Relaxed structures: TiWMo2Si8

In TiWMo2Si8, one Mo atom in 8 was replaced by Fe or Ag. All runs used one cell of 48 atoms, in which the atoms and the lattice relaxed.

TiWMo2Si8 (P4/mmm), relaxed in PBEsol:
{"group": "P4/mmm", "cell": {"a": 3.186, "c": 15.863}, "sites": [["Mo", "2g", 0, 0, 0.2468], ["Si", "2g", 0, 0, 0.0824], ["Si", "2g", 0, 0, 0.4135], ["Si", "2h", 0.5, 0.5, 0.1663], ["Si", "2h", 0.5, 0.5, 0.3312], ["Ti", "1d", 0.5, 0.5, 0.5], ["W", "1c", 0.5, 0.5, 0]]}

TiWMo2Si8 (P4/mmm), relaxed in r2SCAN+rVV10:
{"group": "P4/mmm", "cell": {"a": 3.191, "c": 15.852}, "sites": [["Mo", "2g", 0, 0, 0.2465], ["Si", "2g", 0, 0, 0.0821], ["Si", "2g", 0, 0, 0.4127], ["Si", "2h", 0.5, 0.5, 0.166], ["Si", "2h", 0.5, 0.5, 0.3307], ["Ti", "1d", 0.5, 0.5, 0.5], ["W", "1c", 0.5, 0.5, 0]]}

TiWMo2Si8 (P4/mmm), relaxed in HSE06:
{"group": "P4/mmm", "cell": {"a": 3.188, "c": 15.85}, "sites": [["Mo", "2g", 0, 0, 0.2465], ["Si", "2g", 0, 0, 0.082], ["Si", "2g", 0, 0, 0.4125], ["Si", "2h", 0.5, 0.5, 0.1664], ["Si", "2h", 0.5, 0.5, 0.3298], ["Ti", "1d", 0.5, 0.5, 0.5], ["W", "1c", 0.5, 0.5, 0]]}

Fe substituting for Mo in TiWMo2Si8 (P4/mmm), 1 in 8, relaxed in r2SCAN:
{"group": "I4mm", "cell": {"a": 6.383, "c": 31.569}, "sites": [["Fe", "2a", 0, 0, 0.3782], ["Mo", "2a", 0, 0, 0.1233], ["Mo", "2a", 0, 0, 0.6232], ["Mo", "2a", 0, 0, 0.8767], ["Mo", "4b", 0, 0.5, 0.1233], ["Mo", "4b", 0, 0.5, 0.3768], ["Si", "2a", 0, 0, 0.0407], ["Si", "2a", 0, 0, 0.2071], ["Si", "2a", 0, 0, 0.2935], ["Si", "2a", 0, 0, 0.4582], ["Si", "2a", 0, 0, 0.541], ["Si", "2a", 0, 0, 0.7074], ["Si", "2a", 0, 0, 0.7932], ["Si", "2a", 0, 0, 0.9585], ["Si", "4b", 0, 0.5, 0.041], ["Si", "4b", 0, 0.5, 0.2071], ["Si", "4b", 0, 0.5, 0.2933], ["Si", "4b", 0, 0.5, 0.4586], ["Si", "8c", 0.2476, 0.2476, 0.4163], ["Si", "8c", 0.2497, 0.2497, 0.3345], ["Si", "8c", 0.2499, 0.2499, 0.0831], ["Si", "8c", 0.2499, 0.2499, 0.6658], ["Ti", "8c", 0.2491, 0.2491, 0.2507], ["W", "8c", 0.2491, 0.2491, 0.4993]]}

Fe substituting for Mo in TiWMo2Si8 (P4/mmm), 1 in 8, relaxed in PBEsol:
{"group": "I4mm", "cell": {"a": 6.362, "c": 31.571}, "sites": [["Fe", "2a", 0, 0, 0.3781], ["Mo", "2a", 0, 0, 0.1235], ["Mo", "2a", 0, 0, 0.6233], ["Mo", "2a", 0, 0, 0.8765], ["Mo", "4b", 0, 0.5, 0.1234], ["Mo", "4b", 0, 0.5, 0.3766], ["Si", "2a", 0, 0, 0.0408], ["Si", "2a", 0, 0, 0.2074], ["Si", "2a", 0, 0, 0.2929], ["Si", "2a", 0, 0, 0.4581], ["Si", "2a", 0, 0, 0.5411], ["Si", "2a", 0, 0, 0.7076], ["Si", "2a", 0, 0, 0.7931], ["Si", "2a", 0, 0, 0.9583], ["Si", "4b", 0, 0.5, 0.0411], ["Si", "4b", 0, 0.5, 0.2074], ["Si", "4b", 0, 0.5, 0.2931], ["Si", "4b", 0, 0.5, 0.4584], ["Si", "8c", 0.2475, 0.2475, 0.4162], ["Si", "8c", 0.2493, 0.2493, 0.3344], ["Si", "8c", 0.2499, 0.2499, 0.0832], ["Si", "8c", 0.2499, 0.2499, 0.6659], ["Ti", "8c", 0.2493, 0.2493, 0.2507], ["W", "8c", 0.2491, 0.2491, 0.4993]]}

Fe substituting for Mo in TiWMo2Si8 (P4/mmm), 1 in 8, relaxed in r2SCAN+rVV10:
{"group": "I4mm", "cell": {"a": 6.371, "c": 31.533}, "sites": [["Fe", "2a", 0, 0, 0.3781], ["Mo", "2a", 0, 0, 0.1233], ["Mo", "2a", 0, 0, 0.6232], ["Mo", "2a", 0, 0, 0.8766], ["Mo", "4b", 0, 0.5, 0.1233], ["Mo", "4b", 0, 0.5, 0.3768], ["Si", "2a", 0, 0, 0.0407], ["Si", "2a", 0, 0, 0.2072], ["Si", "2a", 0, 0, 0.2934], ["Si", "2a", 0, 0, 0.4582], ["Si", "2a", 0, 0, 0.541], ["Si", "2a", 0, 0, 0.7075], ["Si", "2a", 0, 0, 0.7932], ["Si", "2a", 0, 0, 0.9585], ["Si", "4b", 0, 0.5, 0.041], ["Si", "4b", 0, 0.5, 0.2072], ["Si", "4b", 0, 0.5, 0.2932], ["Si", "4b", 0, 0.5, 0.4586], ["Si", "8c", 0.2476, 0.2476, 0.4164], ["Si", "8c", 0.2496, 0.2496, 0.3345], ["Si", "8c", 0.2499, 0.2499, 0.0831], ["Si", "8c", 0.2499, 0.2499, 0.6658], ["Ti", "8c", 0.2491, 0.2491, 0.2507], ["W", "8c", 0.2491, 0.2491, 0.4993]]}

Fe substituting for Mo in TiWMo2Si8 (P4/mmm), 1 in 8, relaxed in HSE06:
{"group": "I4mm", "cell": {"a": 6.367, "c": 31.515}, "sites": [["Fe", "2a", 0, 0, 0.3783], ["Mo", "2a", 0, 0, 0.1232], ["Mo", "2a", 0, 0, 0.6233], ["Mo", "2a", 0, 0, 0.8766], ["Mo", "4b", 0, 0.5, 0.1233], ["Mo", "4b", 0, 0.5, 0.3769], ["Si", "2a", 0, 0, 0.0408], ["Si", "2a", 0, 0, 0.2073], ["Si", "2a", 0, 0, 0.293], ["Si", "2a", 0, 0, 0.4585], ["Si", "2a", 0, 0, 0.5411], ["Si", "2a", 0, 0, 0.7078], ["Si", "2a", 0, 0, 0.7927], ["Si", "2a", 0, 0, 0.9587], ["Si", "4b", 0, 0.5, 0.041], ["Si", "4b", 0, 0.5, 0.2073], ["Si", "4b", 0, 0.5, 0.2927], ["Si", "4b", 0, 0.5, 0.4588], ["Si", "8c", 0.2487, 0.2487, 0.4163], ["Si", "8c", 0.2495, 0.2495, 0.8346], ["Si", "8c", 0.2499, 0.2499, 0.0835], ["Si", "8c", 0.25, 0.25, 0.6655], ["Ti", "8c", 0.2488, 0.2488, 0.2507], ["W", "8c", 0.2491, 0.2491, 0.4992]]}

Ag substituting for Mo in TiWMo2Si8 (P4/mmm), 1 in 8, relaxed in r2SCAN:
{"group": "I4mm", "cell": {"a": 6.43, "c": 31.689}, "sites": [["Ag", "2a", 0, 0, 0.3764], ["Mo", "2a", 0, 0, 0.1235], ["Mo", "2a", 0, 0, 0.6231], ["Mo", "2a", 0, 0, 0.877], ["Mo", "4b", 0, 0.5, 0.1233], ["Mo", "4b", 0, 0.5, 0.3771], ["Si", "2a", 0, 0, 0.0416], ["Si", "2a", 0, 0, 0.207], ["Si", "2a", 0, 0, 0.2872], ["Si", "2a", 0, 0, 0.4623], ["Si", "2a", 0, 0, 0.542], ["Si", "2a", 0, 0, 0.7067], ["Si", "2a", 0, 0, 0.7915], ["Si", "2a", 0, 0, 0.9602], ["Si", "4b", 0, 0.5, 0.0415], ["Si", "4b", 0, 0.5, 0.2069], ["Si", "4b", 0, 0.5, 0.2926], ["Si", "4b", 0, 0.5, 0.4589], ["Si", "8c", 0.241, 0.241, 0.8333], ["Si", "8c", 0.2434, 0.2434, 0.9177], ["Si", "8c", 0.2497, 0.2497, 0.0837], ["Si", "8c", 0.25, 0.25, 0.6656], ["Ti", "8c", 0.2493, 0.2493, 0.7499], ["W", "8c", 0.2496, 0.2496, 0.5001]]}

Ag substituting for Mo in TiWMo2Si8 (P4/mmm), 1 in 8, relaxed in PBEsol:
{"group": "I4mm", "cell": {"a": 6.405, "c": 31.691}, "sites": [["Ag", "2a", 0, 0, 0.3762], ["Mo", "2a", 0, 0, 0.1236], ["Mo", "2a", 0, 0, 0.6232], ["Mo", "2a", 0, 0, 0.8768], ["Mo", "4b", 0, 0.5, 0.1235], ["Mo", "4b", 0, 0.5, 0.377], ["Si", "2a", 0, 0, 0.0417], ["Si", "2a", 0, 0, 0.2072], ["Si", "2a", 0, 0, 0.2875], ["Si", "2a", 0, 0, 0.4619], ["Si", "2a", 0, 0, 0.5421], ["Si", "2a", 0, 0, 0.7069], ["Si", "2a", 0, 0, 0.7912], ["Si", "2a", 0, 0, 0.96], ["Si", "4b", 0, 0.5, 0.0417], ["Si", "4b", 0, 0.5, 0.2072], ["Si", "4b", 0, 0.5, 0.2924], ["Si", "4b", 0, 0.5, 0.4587], ["Si", "8c", 0.2419, 0.2419, 0.8331], ["Si", "8c", 0.2439, 0.2439, 0.9175], ["Si", "8c", 0.2497, 0.2497, 0.0837], ["Si", "8c", 0.2499, 0.2499, 0.6659], ["Ti", "8c", 0.2494, 0.2494, 0.7499], ["W", "8c", 0.2496, 0.2496, 0.5]]}

Ag substituting for Mo in TiWMo2Si8 (P4/mmm), 1 in 8, relaxed in r2SCAN+rVV10:
{"group": "I4mm", "cell": {"a": 6.418, "c": 31.653}, "sites": [["Ag", "2a", 0, 0, 0.3764], ["Mo", "2a", 0, 0, 0.1235], ["Mo", "2a", 0, 0, 0.6231], ["Mo", "2a", 0, 0, 0.877], ["Mo", "4b", 0, 0.5, 0.1234], ["Mo", "4b", 0, 0.5, 0.3771], ["Si", "2a", 0, 0, 0.0416], ["Si", "2a", 0, 0, 0.2071], ["Si", "2a", 0, 0, 0.2873], ["Si", "2a", 0, 0, 0.4622], ["Si", "2a", 0, 0, 0.542], ["Si", "2a", 0, 0, 0.7067], ["Si", "2a", 0, 0, 0.7915], ["Si", "2a", 0, 0, 0.9602], ["Si", "4b", 0, 0.5, 0.0415], ["Si", "4b", 0, 0.5, 0.2069], ["Si", "4b", 0, 0.5, 0.2926], ["Si", "4b", 0, 0.5, 0.4589], ["Si", "8c", 0.2413, 0.2413, 0.8332], ["Si", "8c", 0.2436, 0.2436, 0.9177], ["Si", "8c", 0.2497, 0.2497, 0.0837], ["Si", "8c", 0.25, 0.25, 0.6657], ["Ti", "8c", 0.2493, 0.2493, 0.7499], ["W", "8c", 0.2496, 0.2496, 0.5]]}

Ag substituting for Mo in TiWMo2Si8 (P4/mmm), 1 in 8, relaxed in HSE06:
{"group": "I4mm", "cell": {"a": 6.415, "c": 31.62}, "sites": [["Ag", "2a", 0, 0, 0.3768], ["Mo", "2a", 0, 0, 0.1235], ["Mo", "2a", 0, 0, 0.6232], ["Mo", "2a", 0, 0, 0.877], ["Mo", "4b", 0, 0.5, 0.1234], ["Mo", "4b", 0, 0.5, 0.377], ["Si", "2a", 0, 0, 0.0416], ["Si", "2a", 0, 0, 0.207], ["Si", "2a", 0, 0, 0.2859], ["Si", "2a", 0, 0, 0.4625], ["Si", "2a", 0, 0, 0.5421], ["Si", "2a", 0, 0, 0.7071], ["Si", "2a", 0, 0, 0.7911], ["Si", "2a", 0, 0, 0.9604], ["Si", "4b", 0, 0.5, 0.0416], ["Si", "4b", 0, 0.5, 0.2071], ["Si", "4b", 0, 0.5, 0.2919], ["Si", "4b", 0, 0.5, 0.459], ["Si", "8c", 0.2409, 0.2409, 0.8334], ["Si", "8c", 0.2429, 0.2429, 0.9176], ["Si", "8c", 0.2497, 0.2497, 0.084], ["Si", "8c", 0.25, 0.25, 0.1654], ["Ti", "8c", 0.2496, 0.2496, 0.7499], ["W", "8c", 0.2495, 0.2495, 0.5001]]}
